Orthorhombic CuAgIn2Sn2Se8 from first principles

CuAgIn2Sn2Se8 was modelled from CuInSnS4 (Imma) by replacing S by Se, then replacing 50% of the Cu by Ag in an ordered pattern.

How was it computed?
VASP relaxed the cell in HSE06, with PBE PAW potentials (Cu, Se, Ag, In_d, Sn_d), a 500 eV cutoff, Gaussian smearing of 0.1 eV, 25% exact exchange screened at 0.2 1/Å, and energies, forces and stresses corrected to twice the k-points along each axis by r2SCAN's change. A copy was also relaxed with r2SCAN (VASP) and the machine-learned potential PET-OMAD-S.

Computing times, on virtual CPUs of a shared Intel Xeon server
Method | k-points | One run
HSE06 (VASP) | 2×2×2 | 9.6 min on 16 CPUs
r2SCAN (VASP) | 6×6×6 | 13 min on 16 CPUs
mBEEF (VASP) | 6×6×6 | 12 min on 16 CPUs
PET-OMAD-S | n/a | under 1 s on 1 CPU
One run is the wall time to compute the 14-atom cell from scratch, at fixed geometry with those k-points, plus any analysis of its bands, orbitals and charges, which differs between methods. Semilocal runs correct the energies, forces and stresses of HSE06 (VASP) for a coarse k-mesh, and a single run's time leaves them out.

The HSE06 k-mesh is coarse, which can put its gap about 0.05 eV off.

Where are the atoms?
data_CuAgIn2Sn2Se8
_symmetry_space_group_name_H-M 'Imm2'
_symmetry_Int_Tables_number 44
_cell_length_a 7.933
_cell_length_b 7.942
_cell_length_c 11.197
_cell_angle_alpha 90
_cell_angle_beta 90
_cell_angle_gamma 90
loop_
_atom_site_label
_atom_site_fract_x
_atom_site_fract_y
_atom_site_fract_z
Se1 0.2405 0 0.0006
Se2 0.2668 0 0.4959
Se3 0 0.2407 0.2415
Se4 0 0.2679 0.7631
Ag1 0 0 0.6338
Cu1 0 0.5 0.3636
In1 0.2489 0 0.2497
Sn1 0 0.2498 0.0006

What does the calculation predict?
Band gap (eV): HSE06 gives 0.69, r2SCAN gives 0.16
Formation energy (eV/atom): HSE06 gives −0.467, r2SCAN gives −0.477, PET-OMAD-S gives −0.354
Volume per atom (Å³): HSE06 gives 25.19, r2SCAN gives 25.20, PET-OMAD-S gives 24.61
Bulk modulus (GPa): PET-OMAD-S gives 61

In HSE06 the conduction edge is mainly Sn s, Se p and Se s.

What is known of its stability?
At 0 K, PET-OMAD-S finds no imaginary vibration at the zone centre. Its HSE06 energy of mixing from CuInSnSe4 and AgInSnSe4 in the Imma structure is +6 meV/atom.